Relaxed structures: Ga2NAs

One point defect at a time was put into Ga2NAs: Ga vacancy (next to 2 As and 2 N); Ga vacancy (next to 1 N); Ga vacancy (next to 2 N). The perfect cell has 32 atoms. Its lattice was held, and the atoms relaxed.

Ga2NAs (Cm), relaxed in r2SCAN:
{"group": "Cm", "cell": {"a": 13.182, "b": 3.603, "c": 6.221, "beta": 116.92}, "sites": [["As", "2a", 0.0729, 0.5, 0.2459], ["As", "2a", 0.3026, 0.5, 0.1232], ["Ga", "2a", 0.0011, 0, 0.3697], ["Ga", "2a", 0.2291, 0, 0.8535], ["Ga", "2a", 0.2733, 0.5, 0.4789], ["Ga", "2a", 0.4958, 0, 0.8058], ["N", "2a", 0.0524, 0, 0.7172], ["N", "2a", 0.3229, 0, 0.6558]]}

Ga2NAs (Cm), relaxed in PBEsol:
{"group": "Cm", "cell": {"a": 13.137, "b": 3.585, "c": 6.23, "beta": 116.67}, "sites": [["As", "2a", 0.0734, 0.5, 0.2447], ["As", "2a", 0.3018, 0.5, 0.1235], ["Ga", "2a", 0.0003, 0, 0.37], ["Ga", "2a", 0.2284, 0, 0.8505], ["Ga", "2a", 0.274, 0.5, 0.4816], ["Ga", "2a", 0.4965, 0, 0.8056], ["N", "2a", 0.0524, 0, 0.7169], ["N", "2a", 0.3233, 0, 0.6571]]}

Ga2NAs (Cm), relaxed in r2SCAN+D3(BJ):
{"group": "Cm", "cell": {"a": 13.122, "b": 3.588, "c": 6.192, "beta": 116.86}, "sites": [["As", "2a", 0.0732, 0.5, 0.246], ["As", "2a", 0.3024, 0.5, 0.1227], ["Ga", "2a", 0.0008, 0, 0.3694], ["Ga", "2a", 0.2287, 0, 0.8526], ["Ga", "2a", 0.2737, 0.5, 0.4795], ["Ga", "2a", 0.496, 0, 0.8063], ["N", "2a", 0.0522, 0, 0.7175], ["N", "2a", 0.323, 0, 0.6561]]}

A neutral Ga vacancy (next to 2 As and 2 N) in Ga2NAs (Cm), 32-atom cell, relaxed in r2SCAN:
31
Lattice="0 -7.2069 0 2.8614 -3.6035 -5.5235 10.3197 -3.6035 5.6311" pbc="T T T"
N 4.16 -5.405 -3.626
N 3.719 -9.009 -3.243
Ga 4.224 -7.245 -2.615
Ga 4.224 -3.566 -2.615
Ga 7.741 -9.009 -2.248
Ga 7.631 -5.405 -2.12
Ga 1.05 -7.183 -1.925
Ga 1.05 -3.627 -1.925
As 6.354 -10.75 -1.466
As 6.354 -7.267 -1.466
As 9.59 -9.009 -0.673
As 9.495 -12.612 -0.624
As 2.974 -6.801 -0.516
As 2.974 -4.01 -0.516
Ga 3.061 -1.802 0.795
Ga 9.764 -10.761 0.918
Ga 9.764 -7.256 0.918
Ga 6.26 -7.286 1.001
Ga 6.26 -3.524 1.001
Ga 12.616 -9.009 1.195
Ga 12.479 -12.612 1.345
N 5.168 -9.009 1.501
N 5.96 -5.405 1.692
N 11.575 -10.751 1.751
N 11.575 -7.267 1.751
N 8.054 -10.687 1.924
N 8.054 -7.33 1.924
Ga 7.821 -5.405 2.669
Ga 8.148 -9.009 2.984
As 9.963 -5.405 4.259
As 10.004 -9.009 4.451

A neutral Ga vacancy (next to 2 As and 2 N) in Ga2NAs (Cm), 32-atom cell, relaxed in PBEsol:
31
Lattice="0 -7.1703 0 2.847 -3.5851 -5.5415 10.2894 -3.5851 5.6607" pbc="T T T"
N 4.135 -5.378 -3.644
N 3.714 -8.963 -3.283
Ga 4.197 -7.203 -2.638
Ga 4.197 -3.552 -2.638
Ga 7.7 -8.963 -2.248
Ga 7.608 -5.378 -2.124
Ga 1.089 -7.167 -1.928
Ga 1.089 -3.588 -1.928
As 6.311 -10.699 -1.451
As 6.311 -7.227 -1.451
As 9.547 -8.963 -0.669
As 9.47 -12.548 -0.617
As 2.998 -6.75 -0.495
As 2.998 -4.006 -0.495
Ga 3.045 -1.793 0.779
Ga 9.733 -10.705 0.945
Ga 9.733 -7.221 0.945
Ga 6.224 -7.254 1.016
Ga 6.224 -3.502 1.016
Ga 12.568 -8.963 1.206
Ga 12.434 -12.548 1.344
N 5.148 -8.963 1.515
N 5.928 -5.378 1.708
N 11.542 -10.699 1.769
N 11.542 -7.226 1.769
N 8.02 -10.635 1.937
N 8.02 -7.29 1.937
Ga 7.792 -5.378 2.684
Ga 8.125 -8.963 2.999
As 9.902 -5.378 4.278
As 9.988 -8.963 4.468

A neutral Ga vacancy (next to 1 N) in Ga2NAs (Cm), 32-atom cell, relaxed in r2SCAN:
31
Lattice="0 -7.2069 0 2.8614 -3.6035 -5.5235 10.3197 -3.6035 5.6311" pbc="T T T"
Ga 2.352 -9.009 -4.427
Ga 2.384 -5.405 -4.361
N 4.274 -9.009 -3.661
N 4.341 -5.405 -3.59
Ga 4.536 -7.276 -2.645
Ga 4.536 -3.534 -2.645
Ga 7.567 -5.405 -1.953
As 6.616 -10.508 -1.279
As 6.616 -7.509 -1.279
As 8.93 -9.009 -0.801
As 3.033 -7.216 -0.749
As 3.033 -3.595 -0.749
As 9.515 -12.612 -0.572
Ga 3.319 -5.405 0.799
Ga 3.22 -1.802 0.823
Ga 9.649 -10.735 0.914
Ga 9.649 -7.282 0.914
Ga 6.058 -7.165 1.129
Ga 6.058 -3.645 1.129
N 5.163 -5.405 1.399
N 5.068 -9.009 1.644
N 11.636 -10.793 1.687
N 11.636 -7.224 1.687
N 7.909 -7.207 2.029
N 7.909 -3.603 2.029
Ga 8.052 -9.009 2.999
Ga 7.866 -5.405 2.999
Ga 11.334 -10.852 3.612
Ga 11.334 -7.165 3.612
As 10.07 -9.009 4.303
As 9.907 -5.405 4.346

A neutral Ga vacancy (next to 1 N) in Ga2NAs (Cm), 32-atom cell, relaxed in PBEsol:
31
Lattice="0 -7.1703 0 2.847 -3.5851 -5.5415 10.2894 -3.5851 5.6607" pbc="T T T"
Ga 2.333 -8.963 -4.438
Ga 2.371 -5.378 -4.371
N 4.26 -8.963 -3.679
N 4.322 -5.378 -3.608
Ga 4.529 -7.229 -2.666
Ga 4.529 -3.526 -2.666
Ga 7.525 -5.378 -1.948
As 6.592 -10.424 -1.277
As 6.592 -7.502 -1.277
As 8.876 -8.963 -0.816
As 3.039 -7.172 -0.753
As 3.039 -3.584 -0.753
As 9.48 -12.548 -0.564
Ga 3.297 -5.378 0.837
Ga 3.214 -1.793 0.835
Ga 9.629 -10.66 0.93
Ga 9.629 -7.265 0.93
Ga 6.034 -7.135 1.138
Ga 6.034 -3.62 1.138
N 5.144 -5.378 1.441
N 11.605 -10.74 1.705
N 5.053 -8.963 1.662
N 11.605 -7.186 1.705
N 7.882 -10.753 2.034
N 7.882 -7.173 2.034
Ga 8.018 -8.963 3.005
Ga 7.833 -5.378 3.005
Ga 11.309 -10.804 3.633
Ga 11.309 -7.121 3.633
As 10.031 -8.963 4.333
As 9.86 -5.378 4.378

A neutral Ga vacancy (next to 2 N) in Ga2NAs (Cm), 32-atom cell, relaxed in r2SCAN:
31
Lattice="0 -7.2069 0 2.8614 -3.6035 -5.5235 10.3197 -3.6035 5.6311" pbc="T T T"
Ga 2.5 -8.964 -4.505
Ga 2.5 -5.45 -4.505
N 4.266 -8.776 -3.761
N 4.266 -5.638 -3.761
Ga 4.34 -7.207 -2.689
Ga 1.373 -3.603 -2.22
Ga 7.433 -9.053 -1.885
Ga 7.433 -5.361 -1.885
As 6.211 -7.207 -1.181
As 5.876 -10.81 -1.114
As 3.451 -3.603 -0.847
As 2.937 -7.207 -0.698
As 9.469 -12.563 -0.634
As 9.469 -9.058 -0.634
Ga 9.785 -10.81 0.939
Ga 9.742 -7.207 0.855
Ga 3.08 -5.385 0.874
Ga 3.08 -1.822 0.874
Ga 6.002 -7.207 1.254
Ga 6.065 -3.603 1.31
N 11.753 -7.207 1.495
N 11.699 -10.81 1.623
N 4.985 -8.964 1.752
N 4.985 -5.45 1.752
N 7.963 -10.81 2.048
N 7.922 -7.207 1.977
Ga 8.115 -8.967 2.986
Ga 8.115 -5.447 2.986
Ga 11.357 -10.81 3.543
As 10.183 -8.9 4.204
As 10.183 -5.514 4.204

A neutral Ga vacancy (next to 2 N) in Ga2NAs (Cm), 32-atom cell, relaxed in PBEsol:
31
Lattice="0 -7.1703 0 2.847 -3.5851 -5.5415 10.2894 -3.5851 5.6607" pbc="T T T"
Ga 2.477 -8.921 -4.51
Ga 2.477 -5.42 -4.51
N 4.242 -8.754 -3.758
N 4.242 -5.587 -3.758
Ga 4.315 -7.17 -2.705
Ga 1.388 -3.585 -2.227
Ga 7.416 -9.007 -1.895
Ga 7.416 -5.334 -1.895
As 6.176 -7.17 -1.182
As 5.864 -10.755 -1.125
As 3.438 -3.585 -0.85
As 2.934 -7.17 -0.697
As 9.444 -12.495 -0.634
As 9.444 -9.016 -0.634
Ga 9.71 -7.17 0.878
Ga 3.071 -5.354 0.884
Ga 3.071 -1.816 0.884
Ga 9.75 -10.755 0.971
Ga 5.979 -7.17 1.259
Ga 6.038 -3.585 1.308
N 11.711 -7.17 1.511
N 11.66 -10.755 1.65
N 4.974 -8.926 1.754
N 4.974 -5.415 1.754
N 7.895 -7.17 1.98
N 7.941 -10.755 2.056
Ga 8.092 -8.923 2.992
Ga 8.092 -5.418 2.992
Ga 11.317 -10.755 3.574
As 10.145 -8.839 4.241
As 10.145 -5.502 4.241

A neutral Ga vacancy (next to 2 N) in Ga2NAs (Cm), 32-atom cell, relaxed in r2SCAN+D3(BJ):
31
Lattice="0 -7.1756 0 2.8455 -3.5878 -5.4995 10.2765 -3.5878 5.614" pbc="T T T"
Ga 2.484 -8.927 -4.484
Ga 2.484 -5.424 -4.484
N 4.243 -8.746 -3.735
N 4.243 -5.606 -3.735
Ga 4.313 -7.176 -2.672
Ga 1.374 -3.588 -2.208
Ga 7.398 -9.015 -1.873
Ga 7.398 -5.336 -1.873
As 6.18 -7.176 -1.172
As 5.851 -10.763 -1.114
As 3.437 -3.588 -0.846
As 2.922 -7.176 -0.687
As 9.426 -12.508 -0.627
As 9.426 -9.019 -0.627
Ga 9.741 -10.763 0.944
Ga 9.7 -7.176 0.86
Ga 3.068 -5.359 0.873
Ga 3.068 -1.816 0.873
Ga 5.977 -7.176 1.249
Ga 6.036 -3.588 1.305
N 11.701 -7.176 1.492
N 11.648 -10.763 1.622
N 4.969 -8.929 1.743
N 4.969 -5.422 1.743
N 7.929 -10.763 2.042
N 7.889 -7.176 1.969
Ga 8.08 -8.929 2.976
Ga 8.08 -5.422 2.976
Ga 11.307 -10.763 3.538
As 10.138 -8.858 4.195
As 10.138 -5.493 4.195
